Orthorhombic YRe2Fe10 from first principles

The starting structure is Materials Project mp-1216227.

Method
VASP relaxed the atoms and the lattice in PBE, with PBE PAW potentials (Fe_pv, Y_sv, Re), a 520 eV cutoff, Gaussian smearing of 0.1 eV and 6×6×6 k-points along the computed cell's own vectors. The spins are collinear and spin–orbit coupling is left out, so no moment has an orbital part. An atom's moment is the part within a sphere round it, so the atoms' moments needn't add up to the cell's. In a test, such moments on V to Ni lay typically 0.2 to 0.4 μB from measured ordered moments. In a test, a search of spin orders like the one below ended with antiparallel spins for three in four known antiferromagnets, and with parallel ones for seven in eight ferromagnets.

Computing times, on virtual CPUs of a shared Intel Xeon server
Method | k-points | Work | Runs | Total CPU time
PBE (VASP) | 6×6×6 | 1 cell of 13 atoms, relaxed | 7 | 31 h
A total includes any relaxation, mostly from another method's geometry, and further runs for band edges, spin states, other properties or references, whose cells and meshes can differ.

The PBE formation energy is against the pure elements, each relaxed by the same method, and has no fitted corrections. In a test on known compounds, such values lay typically 0.05 eV per atom from measured enthalpies, and over 0.18 in one case of ten. It doesn't show whether the crystal is stable against other compounds.

Structure
The crystal is orthorhombic (Immm). Its 13-atom cell in POSCAR format:
YRe2Fe10
1.0
-2.3444 4.2247 4.3068
2.3444 -4.2247 4.3068
2.3444 4.2247 -4.3068
Fe Y Re
10 1 2
Direct
0.7807 0.5 0.2807
0.2193 0.5 0.7193
0.7685 0.2685 0.5
0.2315 0.7315 0.5
0 0.5 0
0 0 0.5
0.5 0 0
0.5 0.5 0.5
0.3584 0 0.3584
0.6416 0 0.6416
0 0 0
0.3587 0.3587 0
0.6413 0.6413 0

Spin moments in μB, in the same order of atoms:
PBE: 2.22 2.22 1.87 1.87 1.74 1.74 1.74 1.74 2.50 2.50 −0.25 −0.32 −0.32

Results
Property | Method and value
Net spin moment of the 13-atom cell | PBE gives 19.01 μB
Formation energy | PBE gives −0.039 eV/atom
Volume | PBE gives 13.12 Å³ per atom

In PBE the state given has parallel spins, and no gap or one of under 0.1 eV. Its spins started with sizes of 3 μB on Fe. The crystal was first relaxed from a start with parallel spins, and one other pattern of signs was then tried at that geometry. The first state is the one given. The other had antiparallel spins that don't cancel, with a net moment of 14.80 μB for this cell, and lay 27 meV per atom of Fe above it. An order that wasn't tried may lie lower. The relaxation kept the symmetry of the atoms and their starting spins. Any distortions of under 0.02 Å were then averaged out.